Hf2TiGa (Fm-3m)

This crystal was built from Zr2TiAl (Fm-3m) by replacing Zr by Hf, then replacing Al by Ga.

Method
PBEsol: plane-wave DFT (our DFT code), gave the structure
HSE06: hybrid DFT (our DFT code), relaxed for itself
PET-OMat-S: machine-learned potential, relaxed for itself
MS-B86bl: meta-GGA DFT (VASP), at the PBEsol geometry

Computing times, on virtual CPUs of a shared Intel Xeon server
Method | k-points | One run
PBEsol (our DFT code) | 10×10×10 | 41 s on 1 CPU
MS-B86bl (VASP) | 10×10×10 | not given
r2SCAN (GPAW) | 10×10×10 | not given
HSE06 (our DFT code) | 8×8×8 | 43 s on 8 CPUs
HSE12 (our DFT code) | 8×8×8 | 40 s on 8 CPUs
PET-OMat-S | n/a | under 1 s on 1 CPU
PBEsol+DMFT (w2dynamics) | 16×16×16 | not given
One run is the wall time to compute the 4-atom cell from scratch, at fixed geometry with those k-points, plus any analysis of its bands, orbitals and charges, which differs between methods. DMFT's k-points and times are for primitive cells, which can have fewer atoms, and one run covers its bands and all the iterations of its loop.

The Fermi velocity is from interpolated bands, which at times puts it 10 to 20% too low. HSE06 tends to make a metal's bands too wide and its moments too large, so a GGA is often nearer to measurement. MS-B86bl is a meta-GGA “made simple”, meant for molecules on metals. The density of states is a broadened average over interpolated bands, and can be 20% or more from the value at the Fermi level itself. The spins were started parallel, and another order may lie lower.

Structure
{"space_group": "Fm-3m (No. 225)", "abc_angstrom": [6.641, 6.641, 6.641], "angles": [90, 90, 90], "sites": [["Ga", "4b", 0, 0, 0.5], ["Ti", "4a", 0, 0, 0], ["Hf", "8c", 0.25, 0.25, 0.25]]}

Properties
Property | Method and value
Formation energy (eV/atom) | PBEsol gives −0.131, PET-OMat-S gives −0.106
Spin moment per atom (μB) | PBEsol gives 0.35, HSE06 gives 0.65, MS-B86bl gives 0.53
Volume per atom (Å³) | PBEsol gives 18.31, PET-OMat-S gives 19.00
Bulk modulus (GPa) | PBEsol gives 116, PET-OMat-S gives 107
Density of states at E_F (states/eV per atom) | PBEsol gives 1.15, HSE06 gives 0.57, MS-B86bl gives 0.89
Shear modulus (GPa) | PBEsol gives 26, PET-OMat-S gives 25
Highest phonon at Γ (cm⁻¹) | PBEsol gives 184, PET-OMat-S gives 174
Mean Fermi velocity (10⁵ m/s) | PBEsol gives 2.2, MS-B86bl gives 3.0

It has no band gap in PBEsol, and the states at the Fermi level are mainly Ti d and Hf d. It has none in HSE06 or HSE12 either. Dynamical mean-field theory (PBEsol+DMFT in w2dynamics; U = 3.7 eV and J = 0.57 eV on Ti d) describes the paramagnet at 600 K. Such results depend on U and J. The paramagnet is a metal whose quasiparticles are damped, so its mass enhancement is rough. It has a mass enhancement of 1.9 and unscreened d moments of up to 1.1 μB.

Stability
At 0 K, PBEsol finds no imaginary vibration at the zone centre.